Computed properties of Co4NiAg3 (R-3m)

Co4NiAg3 was built from Co4NiCu3 (R-3m; itself made from Co by substitution) by replacing Cu by Ag.

Method
Structure relaxed by r2SCAN in the program VASP. Also run on that structure: AM05 (VASP). Relaxed separately: PBEsol (Quantum ESPRESSO) and the machine-learned potential PET-OMat-S.

Computing times, on virtual CPUs of a shared Intel Xeon server
Method | k-points | One run
r2SCAN (VASP) | 9×9×9 | not given
r2SCAN (GPAW) | 9×9×9 | 18 min on 8 CPUs
PBEsol (Quantum ESPRESSO) | 9×9×9 | not given
AM05 (VASP) | 9×9×9 | not given
TM (VASP) | 9×9×9 | not given
PET-OMat-S | n/a | under 1 s on 1 CPU
PBEsol+DMFT (w2dynamics) | 8×8×8 | not given
One run is the wall time to compute the 8-atom cell from scratch, at fixed geometry with those k-points, plus any analysis of its bands, orbitals and charges, which differs between methods. DMFT's k-points and times are for primitive cells, which can have fewer atoms, and one run covers its bands and all the iterations of its loop.

The density of states is a broadened average over interpolated bands, and can be 20% or more from the value at the Fermi level itself. The spins were started parallel, and another order may lie lower.

Structure
The crystal is trigonal, R-3m (No. 166, hexagonal axes), with a = 5.335 Å, c = 13.053 Å. Its sites are Co 3b (0, 0, 1/2), 9e (0, 1/2, 0); Ni 3a (0, 0, 0); Ag 9d (0, 1/2, 1/2).

Stability
At 0 K, PET-OMat-S finds a vibration that is very soft or unstable. In r2SCAN it is unstable against its elements.

Properties
Property | Method and value
Formation energy (eV/atom) | r2SCAN gives 0.395, PBEsol gives 0.419, PET-OMat-S gives 0.400
Spin moment per atom (μB) | r2SCAN gives 0.97, PBEsol gives 0.94, AM05 gives 0.93
Volume per atom (Å³) | r2SCAN gives 13.40, PBEsol gives 12.88, PET-OMat-S gives 13.51
Bulk modulus (GPa) | PET-OMat-S gives 141
Density of states at E_F (states/eV per atom) | r2SCAN gives 0.81, PBEsol gives 1.15, AM05 gives 1.29

It has no band gap in r2SCAN, and the states at the Fermi level are mainly Co d. Dynamical mean-field theory (PBEsol+DMFT in w2dynamics; U = 7.3 eV and J = 0.88 eV on Co d; U = 8.5 eV and J = 0.93 eV on Ni d) describes the paramagnet at 600 K. Such results depend on U and J. The paramagnet is a metal whose quasiparticles are damped, so its mass enhancement is rough. It has a mass enhancement of 5.5 and unscreened d moments of up to 1.5 μB.